Relaxed structures: Y2InN

In Y2InN, one N atom in 7 was replaced by C or P. All runs used one cell of 28 atoms, in which the atoms and the lattice relaxed.

Y2InN (R-3m), relaxed in PBEsol:
{"group": "R-3m", "cell": {"a": 3.485, "c": 23.413}, "sites": [["In", "3a", 0, 0, 0], ["N", "3b", 0, 0, 0.5], ["Y", "6c", 0, 0, 0.2231]]}

Y2InN (R-3m), relaxed in HSE06:
{"group": "R-3m", "cell": {"a": 3.524, "c": 23.496}, "sites": [["In", "3a", 0, 0, 0], ["N", "3b", 0, 0, 0.5], ["Y", "6c", 0, 0, 0.2233]]}

Y2InN (R-3m), relaxed in HSEsol:
{"group": "R-3m", "cell": {"a": 3.493, "c": 23.317}, "sites": [["In", "3a", 0, 0, 0], ["N", "3b", 0, 0, 0.5], ["Y", "6c", 0, 0, 0.2234]]}

C substituting for N in Y2InN (R-3m), 1 in 7, relaxed in r2SCAN:
{"group": "R-3", "cell": {"a": 9.38, "c": 23.542}, "sites": [["C", "3b", 0, 0, 0.5], ["In", "3a", 0, 0, 0], ["In", "18f", 0.0512, 0.2411, 0.6668], ["N", "18f", 0.0453, 0.2353, 0.1668], ["Y", "6c", 0, 0, 0.224], ["Y", "18f", 0.0465, 0.2374, 0.8897], ["Y", "18f", 0.0486, 0.2397, 0.4426]]}

C substituting for N in Y2InN (R-3m), 1 in 7, relaxed in PBEsol:
{"group": "R-3", "cell": {"a": 9.246, "c": 23.499}, "sites": [["C", "3a", 0, 0, 0], ["In", "3b", 0, 0, 0.5], ["In", "18f", 0.0503, 0.8105, 0.1668], ["N", "18f", 0.0456, 0.8099, 0.6667], ["Y", "6c", 0, 0, 0.2767], ["Y", "18f", 0.0465, 0.8089, 0.3894], ["Y", "18f", 0.0485, 0.8083, 0.9431]]}

C substituting for N in Y2InN (R-3m), 1 in 7, relaxed in HSE06:
{"group": "R-3", "cell": {"a": 9.355, "c": 23.586}, "sites": [["C", "3a", 0, 0, 0], ["In", "3b", 0, 0, 0.5], ["In", "18f", 0.0504, 0.8101, 0.1668], ["N", "18f", 0.0452, 0.81, 0.6668], ["Y", "6c", 0, 0, 0.2764], ["Y", "18f", 0.0466, 0.8091, 0.3895], ["Y", "18f", 0.0484, 0.8089, 0.943]]}

C substituting for N in Y2InN (R-3m), 1 in 7, relaxed in HSEsol:
{"group": "R-3", "cell": {"a": 9.27, "c": 23.418}, "sites": [["C", "3a", 0, 0, 0], ["In", "3b", 0, 0, 0.5], ["In", "18f", 0.0501, 0.8095, 0.1667], ["N", "18f", 0.0454, 0.8101, 0.6668], ["Y", "6c", 0, 0, 0.2763], ["Y", "18f", 0.0465, 0.809, 0.3896], ["Y", "18f", 0.0484, 0.8086, 0.9429]]}

P substituting for N in Y2InN (R-3m), 1 in 7, relaxed in r2SCAN:
{"group": "R-3", "cell": {"a": 9.497, "c": 23.508}, "sites": [["In", "3a", 0, 0, 0], ["In", "18f", 0.0607, 0.2416, 0.6664], ["N", "18f", 0.0428, 0.2326, 0.1668], ["P", "3b", 0, 0, 0.5], ["Y", "6c", 0, 0, 0.2235], ["Y", "18f", 0.0426, 0.2368, 0.8895], ["Y", "18f", 0.0535, 0.2574, 0.4394]]}

P substituting for N in Y2InN (R-3m), 1 in 7, relaxed in PBEsol:
{"group": "R-3", "cell": {"a": 9.361, "c": 23.458}, "sites": [["In", "3b", 0, 0, 0.5], ["In", "18f", 0.0598, 0.8206, 0.1663], ["N", "18f", 0.043, 0.8098, 0.6665], ["P", "3a", 0, 0, 0], ["Y", "6c", 0, 0, 0.2775], ["Y", "18f", 0.0426, 0.8056, 0.3892], ["Y", "18f", 0.0534, 0.7951, 0.9401]]}

P substituting for N in Y2InN (R-3m), 1 in 7, relaxed in HSE06:
{"group": "R-3", "cell": {"a": 9.467, "c": 23.575}, "sites": [["In", "3a", 0, 0, 0], ["In", "18f", 0.0584, 0.24, 0.6665], ["N", "18f", 0.0426, 0.2322, 0.1668], ["P", "3b", 0, 0, 0.5], ["Y", "6c", 0, 0, 0.2229], ["Y", "18f", 0.0426, 0.2374, 0.8893], ["Y", "18f", 0.0527, 0.2569, 0.4399]]}

P substituting for N in Y2InN (R-3m), 1 in 7, relaxed in HSEsol:
{"group": "R-3", "cell": {"a": 9.381, "c": 23.388}, "sites": [["In", "3b", 0, 0, 0.5], ["In", "18f", 0.0591, 0.8192, 0.1665], ["N", "18f", 0.0425, 0.8101, 0.6667], ["P", "3a", 0, 0, 0], ["Y", "6c", 0, 0, 0.2771], ["Y", "18f", 0.0423, 0.805, 0.3894], ["Y", "18f", 0.0531, 0.7957, 0.9398]]}
